Relaxed structures: Ru2Cl5I

One point defect at a time was put into Ru2Cl5I: Cl vacancy (site 1 of 3); Cl vacancy (site 2 of 3); Ru vacancy. The perfect cell has 32 atoms. Its lattice was held, and the atoms relaxed.

Ru2Cl5I (Amm2), relaxed in r2SCAN+D3(BJ):
{"group": "Amm2", "cell": {"a": 5.671, "b": 10.687, "c": 6.471}, "sites": [["Cl", "2b", 0.5, 0, 0.2983], ["Cl", "4d", 0, 0.1531, 0.1448], ["Cl", "4e", 0.5, 0.1558, 0.8639], ["I", "2a", 0, 0, 0.6576], ["Ru", "4c", 0.2498, 0, 0.9996]]}

Ru2Cl5I (Amm2), relaxed in rVV10:
{"group": "Amm2", "cell": {"a": 5.784, "b": 10.557, "c": 6.418}, "sites": [["Cl", "2b", 0.5, 0, 0.3071], ["Cl", "4d", 0, 0.1568, 0.1473], ["Cl", "4e", 0.5, 0.1602, 0.8602], ["I", "2a", 0, 0, 0.6511], ["Ru", "4c", 0.2514, 0, 0.9996]]}

A neutral Cl vacancy (site 1 of 3) in Ru2Cl5I (Amm2), 32-atom cell, relaxed in r2SCAN+D3(BJ):
{"group": "Amm2", "cell": {"a": 10.687, "b": 11.342, "c": 12.941}, "sites": [["Cl", "2a", 0, 0, 0.1023], ["Cl", "2b", 0.5, 0, 0.3519], ["Cl", "2b", 0.5, 0, 0.8515], ["Cl", "4c", 0.1513, 0, 0.3185], ["Cl", "4c", 0.1549, 0, 0.8183], ["Cl", "4c", 0.3439, 0, 0.5689], ["Cl", "4c", 0.3441, 0, 0.0686], ["Cl", "8f", 0.1521, 0.2444, 0.6739], ["Cl", "8f", 0.3466, 0.2499, 0.4282], ["I", "4d", 0, 0.2446, 0.9206], ["I", "4e", 0.5, 0.2496, 0.1719], ["Ru", "4d", 0, 0.1258, 0.7541], ["Ru", "4d", 0, 0.1297, 0.2497], ["Ru", "4e", 0.5, 0.1252, 0.0007], ["Ru", "4e", 0.5, 0.1256, 0.5008]]}

A neutral Cl vacancy (site 1 of 3) in Ru2Cl5I (Amm2), 32-atom cell, relaxed in rVV10:
{"group": "Amm2", "cell": {"a": 10.557, "b": 11.567, "c": 12.836}, "sites": [["Cl", "2a", 0, 0, 0.0988], ["Cl", "2b", 0.5, 0, 0.3466], ["Cl", "2b", 0.5, 0, 0.8464], ["Cl", "4c", 0.1534, 0, 0.319], ["Cl", "4c", 0.1588, 0, 0.8235], ["Cl", "4c", 0.3393, 0, 0.5699], ["Cl", "4c", 0.3399, 0, 0.0703], ["Cl", "8f", 0.1554, 0.2413, 0.6716], ["Cl", "8f", 0.3432, 0.2499, 0.4262], ["I", "4d", 0, 0.2467, 0.9249], ["I", "4e", 0.5, 0.2498, 0.1744], ["Ru", "4d", 0, 0.1234, 0.7561], ["Ru", "4d", 0, 0.1322, 0.2494], ["Ru", "4e", 0.5, 0.1242, 0.0002], ["Ru", "4e", 0.5, 0.1245, 0.5001]]}

A neutral Cl vacancy (site 2 of 3) in Ru2Cl5I (Amm2), 32-atom cell, relaxed in r2SCAN+D3(BJ):
31
Lattice="-5.6711 0 6.4707 -5.6711 0 -6.4707 0 -10.6867 0" pbc="T T T"
I -5.671 -0.133 -4.257
Cl -5.671 -7 -4.088
Ru -7.113 -5.405 -3.174
Ru -4.229 -5.405 -3.174
Cl -8.466 -7.038 -2.367
Cl -2.876 -7.038 -2.367
Cl -8.417 -3.599 -2.415
Cl -2.926 -3.599 -2.415
Cl -8.505 -10.66 -1.938
Cl -2.837 -10.66 -1.938
I -5.671 -5.337 -1.001
Cl -5.671 -9.031 -0.919
Cl -5.671 -1.623 -0.948
Ru -7.089 -10.68 -0.002
Ru -4.253 -10.68 -0.002
Ru -9.929 -0.021 -0.008
Ru -1.413 -0.021 -0.008
Cl -8.493 -1.682 0.847
Cl -2.849 -1.682 0.847
Cl -8.527 -9.041 0.9
Cl -2.815 -9.041 0.9
Cl -8.593 -5.306 1.292
Cl -2.749 -5.306 1.292
I -5.671 -10.681 2.211
Cl -5.671 -3.732 2.337
Cl -5.671 -6.918 2.354
Ru -7.189 -5.335 3.243
Ru -4.153 -5.335 3.243
I -5.671 -5.325 5.406
Cl -5.671 -1.643 5.499
Cl -5.671 -9.052 5.552

A neutral Cl vacancy (site 2 of 3) in Ru2Cl5I (Amm2), 32-atom cell, relaxed in rVV10:
31
Lattice="-5.7837 0 6.4179 -5.7837 0 -6.4179 0 -10.5568 0" pbc="T T T"
I -5.784 -0.142 -4.181
Cl -5.784 -6.964 -4.077
Ru -7.237 -5.349 -3.149
Ru -4.33 -5.349 -3.149
Cl -8.562 -3.504 -2.391
Cl -3.005 -3.504 -2.391
Cl -8.649 -6.997 -2.324
Cl -2.919 -6.997 -2.324
Cl -8.675 -10.527 -1.981
Cl -2.892 -10.527 -1.981
Cl -5.784 -1.642 -0.952
Cl -5.784 -8.885 -0.933
I -5.784 -5.278 -0.948
Ru -7.242 -10.548 -0.003
Ru -4.326 -10.548 -0.003
Ru -10.116 -0.02 -0.007
Ru -1.452 -0.02 -0.007
Cl -8.696 -8.881 0.913
Cl -2.871 -8.881 0.913
Cl -8.661 -1.705 0.863
Cl -2.907 -1.705 0.863
Cl -8.771 -5.237 1.228
Cl -2.796 -5.237 1.228
I -5.784 -10.539 2.234
Cl -5.784 -6.864 2.331
Cl -5.784 -3.647 2.303
Ru -7.347 -5.266 3.222
Ru -4.221 -5.266 3.222
I -5.784 -5.247 5.406
Cl -5.784 -1.659 5.441
Cl -5.784 -8.901 5.496

A neutral Ru vacancy in Ru2Cl5I (Amm2), 32-atom cell, relaxed in r2SCAN+D3(BJ):
31
Lattice="-5.6711 0 6.4707 -5.6711 0 -6.4707 0 -10.6867 0" pbc="T T T"
I -5.483 0 -4.399
Cl -5.755 -6.982 -4.16
Cl -5.755 -3.705 -4.16
Ru -7.163 -5.343 -3.218
Ru -4.343 -5.343 -3.224
Cl -2.917 -7.004 -2.354
Cl -2.917 -3.682 -2.354
Cl -8.587 -7.002 -2.338
Cl -8.587 -3.685 -2.338
Cl -8.183 0 -2.024
Cl -2.805 0 -1.943
I -5.751 -5.343 -1.004
Cl -5.543 -9.103 -0.822
Cl -5.543 -1.584 -0.822
Ru -7.173 0 0.036
Ru -1.304 0 -0.047
Ru -4.032 0 0.086
Cl -8.513 -9.077 0.848
Cl -8.513 -1.61 0.848
Cl -2.684 -8.968 0.918
Cl -2.684 -1.719 0.918
Cl -8.591 -5.343 1.321
Cl -2.919 -5.343 1.325
I -5.578 0 2.225
Cl -5.751 -6.978 2.304
Cl -5.751 -3.709 2.304
Ru -7.166 -5.343 3.244
Ru -4.342 -5.343 3.255
Cl -5.729 -9.071 5.413
Cl -5.729 -1.616 5.413
I -5.762 -5.343 5.458

A neutral Ru vacancy in Ru2Cl5I (Amm2), 32-atom cell, relaxed in rVV10:
31
Lattice="-5.7837 0 6.4179 -5.7837 0 -6.4179 0 -10.5568 0" pbc="T T T"
I -5.561 0 -4.291
Cl -5.863 -6.932 -4.15
Cl -5.863 -3.625 -4.15
Ru -7.316 -5.278 -3.196
Ru -4.408 -5.278 -3.205
Cl -8.752 -6.965 -2.299
Cl -2.968 -6.97 -2.321
Cl -8.752 -3.592 -2.299
Cl -2.968 -3.587 -2.321
Cl -8.332 0 -2.081
Cl -2.862 0 -1.917
I -5.859 -5.278 -0.964
Cl -5.671 -8.924 -0.874
Cl -5.671 -1.633 -0.874
Ru -7.279 0 0.008
Ru -1.293 0 0.009
Ru -4.217 0 0.097
Cl -8.659 -8.914 0.827
Cl -8.659 -1.642 0.827
Cl -2.775 -8.862 0.965
Cl -2.775 -1.695 0.965
Cl -8.754 -5.278 1.243
Cl -2.974 -5.278 1.249
Cl -5.859 -6.929 2.262
Cl -5.859 -3.628 2.262
I -5.742 0 2.28
Ru -7.317 -5.278 3.21
Ru -4.408 -5.278 3.224
Cl -5.837 -8.903 5.386
I -5.873 -5.278 5.444
Cl -5.837 -1.653 5.386
